Relaxed structures: Hf2ZrC2N

Films of Hf2ZrC2N with (11-20) faces were cut to different thicknesses. Each has the bulk's composition, and bare surfaces. Indices refer to the conventional cell of the ordered crystal (P-3m1). The in-plane lattice was held at the bulk's, and all atoms relaxed.

The (11-20) surface of Hf2ZrC2N (P-3m1), 4.9 Å film, relaxed in r2SCAN:
18
Lattice="8.0311 0 0 0 5.6695 0 0 0 16.251" pbc="T T F"
C 5.449 0.881 6.507
C 2.582 4.788 6.507
Hf 1.282 0.987 6.615
Zr 4.016 2.835 6.566
Hf 6.749 4.683 6.615
N 0 2.835 6.659
N 0 0 8.125
Zr 4.016 0 8.125
C 2.63 1.9 8.125
Hf 6.675 1.869 8.125
Hf 1.356 3.8 8.125
C 5.401 3.769 8.125
Hf 1.282 0.987 9.636
N 0 2.835 9.592
Hf 6.749 4.683 9.636
C 5.449 0.881 9.744
Zr 4.016 2.835 9.685
C 2.582 4.788 9.744

The (11-20) surface of Hf2ZrC2N (P-3m1), 4.9 Å film, relaxed in PBEsol:
18
Lattice="7.9706 0 0 0 5.6308 0 0 0 16.251" pbc="T T F"
C 5.395 0.886 6.507
C 2.576 4.745 6.507
Hf 1.267 0.985 6.625
Zr 3.985 2.815 6.582
Hf 6.703 4.646 6.625
N 0 2.815 6.651
N 0 0 8.125
Zr 3.985 0 8.125
C 2.614 1.885 8.125
Hf 6.624 1.856 8.125
C 5.356 3.746 8.125
Hf 1.347 3.775 8.125
Hf 1.267 0.985 9.626
N 0 2.815 9.6
Hf 6.703 4.646 9.626
C 5.395 0.886 9.744
Zr 3.985 2.815 9.669
C 2.576 4.745 9.744

The (11-20) surface of Hf2ZrC2N (P-3m1), 6.5 Å film, relaxed in r2SCAN:
24
Lattice="8.0311 0 0 0 5.6695 0 0 0 17.8765" pbc="T T F"
C 5.463 0.895 6.538
C 2.568 4.775 6.538
Zr 4.016 2.835 6.578
Hf 1.3 0.961 6.659
N 0 2.835 6.74
Hf 6.731 4.709 6.659
N 0 0 8.026
Zr 4.016 0 8.014
C 2.642 1.902 8.018
Hf 6.649 1.872 8.002
Hf 1.382 3.798 8.002
C 5.389 3.767 8.018
C 5.389 0.933 9.859
Hf 1.382 0.963 9.874
N 0 2.835 9.851
Zr 4.016 2.835 9.862
C 2.642 4.737 9.859
Hf 6.649 4.707 9.874
N 0 0 11.136
Hf 6.731 1.874 11.217
Hf 1.3 3.795 11.217
Zr 4.016 0 11.298
C 2.568 1.94 11.338
C 5.463 3.73 11.338

The (11-20) surface of Hf2ZrC2N (P-3m1), 6.5 Å film, relaxed in PBEsol:
24
Lattice="7.9706 0 0 0 5.6308 0 0 0 17.8765" pbc="T T F"
C 5.413 0.893 6.551
Zr 3.985 2.815 6.594
C 2.557 4.738 6.551
Hf 1.286 0.962 6.673
N 0 2.815 6.729
Hf 6.684 4.669 6.673
Zr 3.985 0 8.027
C 2.629 1.891 8.037
Hf 6.607 1.858 8.026
C 5.341 3.74 8.037
Hf 1.363 3.773 8.026
N 0 0 8.051
C 5.341 0.925 9.84
N 0 2.815 9.825
Zr 3.985 2.815 9.849
C 2.629 4.706 9.84
Hf 1.363 0.958 9.85
Hf 6.607 4.673 9.85
N 0 0 11.147
Hf 6.684 1.853 11.204
Hf 1.286 3.778 11.204
Zr 3.985 0 11.283
C 2.557 1.923 11.326
C 5.413 3.708 11.326

The (11-20) surface of Hf2ZrC2N (P-3m1), 8.1 Å film, relaxed in r2SCAN:
30
Lattice="8.0311 0 0 0 5.6695 0 0 0 19.5019" pbc="T T F"
C 5.483 0.889 6.505
C 2.548 4.781 6.505
Zr 4.016 2.835 6.554
Hf 1.274 0.969 6.654
N 0 2.835 6.704
Hf 6.757 4.7 6.654
Zr 4.016 0 8.037
C 2.639 1.901 8.035
C 5.392 3.769 8.035
N 0 0 8.105
Hf 6.658 1.874 8.071
Hf 1.373 3.795 8.071
C 5.398 0.92 9.751
Hf 1.359 0.956 9.751
N 0 2.835 9.751
Zr 4.016 2.835 9.751
C 2.633 4.75 9.751
Hf 6.672 4.713 9.751
N 0 0 11.397
Hf 6.658 1.874 11.431
Hf 1.373 3.795 11.431
Zr 4.016 0 11.464
C 2.639 1.901 11.467
C 5.392 3.769 11.467
Hf 1.274 0.969 12.848
N 0 2.835 12.798
Hf 6.757 4.7 12.848
Zr 4.016 2.835 12.948
C 5.483 0.889 12.997
C 2.548 4.781 12.997

The (11-20) surface of Hf2ZrC2N (P-3m1), 8.1 Å film, relaxed in PBEsol:
30
Lattice="7.9706 0 0 0 5.6308 0 0 0 19.5019" pbc="T T F"
C 5.429 0.892 6.524
C 2.542 4.739 6.524
Zr 3.985 2.815 6.575
Hf 1.259 0.969 6.669
N 0 2.815 6.705
Hf 6.712 4.662 6.669
N 0 0 8.117
Zr 3.985 0 8.057
C 2.623 1.887 8.054
Hf 6.611 1.861 8.092
C 5.347 3.744 8.054
Hf 1.359 3.769 8.092
C 5.347 0.915 9.751
Hf 1.34 0.951 9.751
N 0 2.815 9.751
Zr 3.985 2.815 9.751
C 2.624 4.716 9.751
Hf 6.63 4.68 9.751
N 0 0 11.385
Zr 3.985 0 11.445
C 2.623 1.887 11.448
Hf 6.611 1.861 11.409
C 5.347 3.744 11.448
Hf 1.359 3.769 11.409
Hf 1.259 0.969 12.833
N 0 2.815 12.797
Hf 6.712 4.662 12.833
Zr 3.985 2.815 12.927
C 5.429 0.892 12.978
C 2.542 4.739 12.978

The (11-20) surface of Hf2ZrC2N (P-3m1), 9.8 Å film, relaxed in r2SCAN:
36
Lattice="8.0311 0 0 0 5.6695 0 0 0 21.1274" pbc="T T F"
C 5.483 0.889 6.498
Zr 4.016 2.835 6.544
C 2.548 4.78 6.498
Hf 1.291 0.969 6.655
N 0 2.835 6.713
Hf 6.74 4.7 6.655
Zr 4.016 0 8.018
C 2.633 1.896 8.024
Hf 6.652 1.869 8.032
Hf 1.379 3.801 8.032
C 5.399 3.774 8.024
N 0 0 8.062
C 5.411 0.93 9.757
Hf 1.378 0.958 9.815
N 0 2.835 9.831
Zr 4.016 2.835 9.753
C 2.62 4.739 9.757
Hf 6.653 4.711 9.815
N 0 0 11.296
Hf 6.653 1.877 11.312
Hf 1.378 3.793 11.312
Zr 4.016 0 11.375
C 2.62 1.904 11.37
C 5.411 3.765 11.37
C 5.399 0.939 13.103
Hf 1.379 0.966 13.096
N 0 2.835 13.066
Zr 4.016 2.835 13.11
C 2.633 4.731 13.103
Hf 6.652 4.703 13.096
N 0 0 14.414
Hf 6.74 1.866 14.473
Hf 1.291 3.804 14.473
Zr 4.016 0 14.583
C 2.548 1.946 14.63
C 5.483 3.724 14.63

The (11-20) surface of Hf2ZrC2N (P-3m1), 9.8 Å film, relaxed in PBEsol:
36
Lattice="7.9706 0 0 0 5.6308 0 0 0 21.1274" pbc="T T F"
C 5.433 0.891 6.523
C 2.537 4.74 6.523
Zr 3.985 2.815 6.574
Hf 1.267 0.966 6.676
N 0 2.815 6.715
Hf 6.703 4.664 6.676
Zr 3.985 0 8.045
C 2.62 1.884 8.048
C 5.35 3.747 8.048
N 0 0 8.108
Hf 6.609 1.86 8.073
Hf 1.361 3.771 8.073
Hf 1.354 0.949 9.805
C 5.359 0.924 9.759
N 0 2.815 9.807
Zr 3.985 2.815 9.763
C 2.612 4.707 9.759
Hf 6.616 4.682 9.805
N 0 0 11.321
Hf 6.616 1.867 11.322
Hf 1.354 3.764 11.322
Zr 3.985 0 11.364
C 2.612 1.892 11.369
C 5.359 3.739 11.369
N 0 2.815 13.02
C 5.35 0.931 13.079
Hf 1.361 0.956 13.055
Zr 3.985 2.815 13.082
C 2.62 4.7 13.079
Hf 6.609 4.675 13.055
N 0 0 14.412
Hf 6.703 1.849 14.452
Hf 1.267 3.782 14.452
Zr 3.985 0 14.553
C 2.537 1.924 14.605
C 5.433 3.706 14.605
